Relaxed structures: MgZn3S2Se2

One point defect at a time was put into MgZn3S2Se2: S vacancy (next to 4 Zn); Se-on-S antisite (next to 1 Mg and 3 Zn). The perfect cell has 32 atoms. Its lattice was held, and the atoms relaxed.

A neutral S vacancy (next to 4 Zn) in MgZn3S2Se2 (R3m), 32-atom cell, relaxed in r2SCAN (VASP):
31
Lattice="3.9448 6.8327 0 -7.8897 0 0 0 4.5551 12.9822" pbc="T T T"
Se 2.027 5.724 0.829
Se -3.934 2.284 0.864
Se 0.023 2.262 0.89
Se -1.97 5.717 0.889
Zn -0.039 2.174 3.339
Zn -3.964 2.266 3.292
Zn -2.074 5.698 3.338
Zn 2.025 5.72 3.269
Se -5.955 3.409 4.147
Se -0.023 6.802 4.145
Se -1.991 3.399 4.158
Se -4.01 6.788 4.378
Zn -5.976 3.009 6.512
Zn -0.393 7.004 6.504
Zn -1.937 3.439 6.598
Zn -4.408 6.563 7.027
S -2.029 5.675 7.365
S -3.995 9.07 7.366
S 0.001 9.117 7.362
Zn -5.629 5.852 9.139
Zn -1.838 5.697 9.702
Zn 0.077 9.149 9.748
Zn -3.88 9.222 9.704
S 0.228 4.684 10.264
S -3.846 4.597 10.372
S -1.91 8.006 10.41
S 2.06 8.026 10.373
Mg 0.066 4.59 12.722
Mg -3.935 4.562 12.816
Mg 1.983 7.974 12.817
Mg -1.944 7.984 12.862

A neutral S vacancy (next to 4 Zn) in MgZn3S2Se2 (R3m), 32-atom cell, relaxed in PBEsol (VASP):
31
Lattice="3.9241 6.7967 0 -7.8482 0 0 0 4.5312 12.9555" pbc="T T T"
Se 2.019 5.695 0.839
Se 0.022 2.246 0.907
Se -3.915 2.269 0.882
Se -1.966 5.69 0.907
Zn -0.045 2.161 3.343
Zn -3.944 2.251 3.3
Zn -2.073 5.674 3.343
Zn 2.011 5.689 3.268
Se -5.927 3.39 4.142
Se -0.025 6.761 4.143
Se -1.982 3.385 4.159
Se -3.996 6.753 4.39
Zn -5.93 2.996 6.505
Zn -0.366 6.956 6.506
Zn -1.918 3.423 6.59
Zn -4.376 6.534 7.008
S -2.027 5.648 7.347
S -3.97 9.011 7.347
S 0.017 9.07 7.351
Zn -5.609 5.824 9.115
Zn -1.832 5.665 9.673
Zn 0.071 9.103 9.721
Zn -3.858 9.172 9.672
S 0.235 4.666 10.214
S -3.835 4.58 10.331
S 2.049 7.982 10.331
S -1.902 7.964 10.372
Mg 0.066 4.567 12.675
Mg -3.918 4.536 12.78
Mg -1.935 7.943 12.828
Mg 1.97 7.93 12.78

A neutral Se-on-S antisite (next to 1 Mg and 3 Zn) in MgZn3S2Se2 (R3m), 32-atom cell, relaxed in r2SCAN (VASP):
{"group": "R3m", "cell": {"a": 7.89, "c": 38.947}, "sites": [["Mg", "3a", 0, 0, 0.9994], ["Mg", "9b", 0.0007, 0.5004, 0.9961], ["S", "3a", 0, 0, 0.5215], ["S", "9b", 0.1668, 0.3336, 0.2666], ["S", "9b", 0.1675, 0.3349, 0.8544], ["Se", "3a", 0, 0, 0.1062], ["Se", "3a", 0, 0, 0.3554], ["Se", "3a", 0, 0, 0.9341], ["Se", "9b", 0.0007, 0.5004, 0.1071], ["Se", "9b", 0.0042, 0.5021, 0.3559], ["Zn", "3a", 0, 0, 0.169], ["Zn", "3a", 0, 0, 0.4181], ["Zn", "3a", 0, 0, 0.5812], ["Zn", "9b", 0.0001, 0.5001, 0.1701], ["Zn", "9b", 0.0018, 0.5009, 0.4184], ["Zn", "9b", 0.1712, 0.3423, 0.9141]]}

A neutral Se-on-S antisite (next to 1 Mg and 3 Zn) in MgZn3S2Se2 (R3m), 32-atom cell, relaxed in PBEsol (VASP):
{"group": "R3m", "cell": {"a": 7.848, "c": 38.866}, "sites": [["Mg", "3a", 0, 0, 0.9995], ["Mg", "9b", 0.001, 0.5005, 0.9957], ["S", "3a", 0, 0, 0.5214], ["S", "9b", 0.1668, 0.3337, 0.2661], ["S", "9b", 0.1674, 0.3349, 0.8542], ["Se", "3a", 0, 0, 0.1064], ["Se", "3a", 0, 0, 0.3559], ["Se", "3a", 0, 0, 0.9339], ["Se", "9b", 0.0008, 0.5004, 0.1073], ["Se", "9b", 0.0051, 0.5025, 0.3564], ["Zn", "3a", 0, 0, 0.1691], ["Zn", "3a", 0, 0, 0.4183], ["Zn", "3a", 0, 0, 0.581], ["Zn", "9b", 0.0001, 0.5001, 0.1702], ["Zn", "9b", 0.002, 0.501, 0.4187], ["Zn", "9b", 0.1711, 0.3421, 0.9138]]}
